Relaxed structures: Ga3NP2

In Ga3NP2, every Ga atom was replaced by B, Al or In. Each began in the structure of Ga3NP2, and the atoms and the lattice relaxed within its symmetry.

Ga3NP2 (Imm2), relaxed in PBEsol (VASP):
{"group": "Imm2", "cell": {"a": 3.623, "b": 10.927, "c": 5.083}, "sites": [["Ga", "2a", 0, 0, 0.0498], ["Ga", "4d", 0, 0.3539, 0.9724], ["N", "2b", 0, 0.5, 0.7495], ["P", "4d", 0, 0.1641, 0.753]]}

In3NP2 (Imm2), relaxed in PBEsol (VASP):
{"group": "Imm2", "cell": {"a": 3.936, "b": 11.908, "c": 5.536}, "sites": [["In", "2a", 0, 0, 0.9526], ["In", "4d", 0, 0.3517, 0.0263], ["N", "2b", 0, 0.5, 0.2532], ["P", "4d", 0, 0.1638, 0.2459]]}

Al3NP2 (Imm2), held on the lattice of Ga3NP2, relaxed in PBEsol (VASP):
{"group": "Imm2", "cell": {"a": 3.623, "b": 10.927, "c": 5.083}, "sites": [["Al", "2a", 0, 0, 0.0604], ["Al", "4d", 0, 0.3567, 0.9663], ["N", "2b", 0, 0.5, 0.7499], ["P", "4d", 0, 0.1629, 0.7535]]}
